AgCrAs2O7 (C2)

The starting structure is that of LiFeAs2O7 (C2), with Fe replaced by Cr, and Li replaced by Ag.

VASP relaxed the atoms and the lattice in PBE+U, with PBE PAW potentials (O, Cr_pv, As, Ag), a 520 eV cutoff, Gaussian smearing of 0.05 eV, U = 3.7 eV on Cr d and 4×4×5 k-points along the computed cell's own vectors. r2SCAN was run once at that geometry, with no U, from the same starting spins. Its potential for Cr has the 3p shell in the core. The spins are collinear and spin–orbit coupling is left out, so no moment has an orbital part. An atom's moment is the part within a sphere round it, so the atoms' moments needn't add up to the cell's. In a test, such moments on V to Ni lay typically 0.2 to 0.4 μB from measured ordered moments. In a test, a search of spin orders like the one below ended with antiparallel spins for three in four known antiferromagnets, and with parallel ones for seven in eight ferromagnets.

Computing times, on virtual CPUs of a shared server
Method | k-points | Work | Runs | Total CPU time
PBE+U (VASP) | 4×4×5 | 1 cell of 11 atoms, relaxed | 7 | 2.1 h
r2SCAN (VASP) | 4×4×5 | 1 cell of 11 atoms, fixed geometry | 1 | 12 min
A total includes any relaxation, mostly from another method's geometry, and further runs for band edges, spin states, other properties or references, whose cells and meshes can differ.

The PBE+U formation energy is against the pure elements, each relaxed by the same method but with no U on Cr. It includes the fitted corrections of Wang et al. (2021) that the Materials Project uses: −0.687 eV for each O and −1.999 eV for each Cr. In a test on known compounds, such values lay typically 0.05 eV per atom from measured enthalpies, and over 0.18 in one case of ten. It doesn't show whether the crystal is stable against other compounds.

Property | Method and value
Net spin moment of the 11-atom cell | PBE+U gives 3.00 μB, r2SCAN gives 3.00 μB
Formation energy | PBE+U gives −1.619 eV/atom
Volume | PBE+U gives 13.01 Å³ per atom

In PBE+U the state given has parallel spins, and a gap at the computed k-points. Its spins started with sizes of 4 μB on Cr. The crystal was first relaxed from a start with parallel spins, and two other patterns of signs were then tried at that geometry. The first state is the one given. The nearest other had antiparallel spins that cancel, and lay within 1 meV per atom of Cr of it, above or below. So small a difference leaves the true order open. The relaxation kept the symmetry of the atoms and their starting spins. Any distortions of under 0.02 Å were then averaged out.

The crystal is monoclinic, C2 (No. 5), with a = 7.078 Å, b = 8.620 Å, c = 4.788 Å, β = 101.4°. These and the sites are of the conventional cell, and the computed one has 11 atoms.

Element | Site | Position | Spin moment in PBE+U (μB) | Spin moment in r2SCAN (μB)
O | 4c | 0.2768, 0.5203, 0.2046 | −0.01 | 0.00
O | 4c | 0.1678, 0.8394, 0.2523 | 0.00 | 0.00
O | 4c | 0.1233, 0.1761, 0.2660 | −0.02 | −0.01
O | 2b | 0, 0.5823, 1/2 | 0.00 | 0.01
Cr | 2a | 0, 0.0025, 0 | 2.95 | 2.89
As | 4c | 0.2846, 0.1659, 0.5839 | 0.01 | 0.01
Ag | 2a | 0, 0.3965, 0 | −0.01 | −0.01